Relaxed structures: MnFeCl4

In a sheet of MnFeCl4, every Cl atom was replaced by F, Br or I. Each began in the structure of MnFeCl4, and the atoms and the in-plane lattice relaxed within its symmetry.

A sheet of MnFeCl4, spin-polarized, relaxed in PBEsol:
6
Lattice="6.1748 0 0 0 3.5313 0 0 0 15.8048" pbc="T T F"
Cl 2.093 0 6.529
Cl 5.098 1.766 6.515
Mn 0 0 7.902
Fe 3.087 1.766 7.902
Cl 4.082 0 9.276
Cl 1.077 1.766 9.29

A sheet of MnFeF4, spin-polarized, relaxed in PBEsol:
6
Lattice="5.6125 0 0 0 3.1867 0 0 0 15.2809" pbc="T T F"
F 1.884 0 6.652
F 4.63 1.593 6.666
Mn 0 0 7.64
Fe 2.806 1.593 7.64
F 3.729 0 8.629
F 0.982 1.593 8.615

A sheet of MnFeBr4, spin-polarized, relaxed in PBEsol:
6
Lattice="6.4767 0 0 0 3.7127 0 0 0 15.9839" pbc="T T F"
Br 2.196 0 6.511
Br 5.354 1.856 6.491
Mn 0 0 7.992
Fe 3.238 1.856 7.992
Br 4.281 0 9.473
Br 1.123 1.856 9.493

A sheet of MnFeI4, spin-polarized, not the ground state, relaxed in PBEsol:
6
Lattice="6.9353 0 0 0 3.9854 0 0 0 16.2517" pbc="T T F"
I 2.35 0 6.524
I 5.737 1.993 6.496
Mn 0 0 8.126
Fe 3.468 1.993 8.126
I 4.585 0 9.728
I 1.198 1.993 9.756

A sheet of MnFeBr4, held on the lattice of MnFeCl4, spin-polarized, relaxed in PBEsol:
6
Lattice="6.1752 0 0 0 3.5309 0 0 0 15.8048" pbc="T T F"
Br 2.086 0 6.347
Br 5.105 1.765 6.314
Mn 0 0 7.902
Fe 3.088 1.765 7.902
Br 4.089 0 9.457
Br 1.07 1.765 9.49
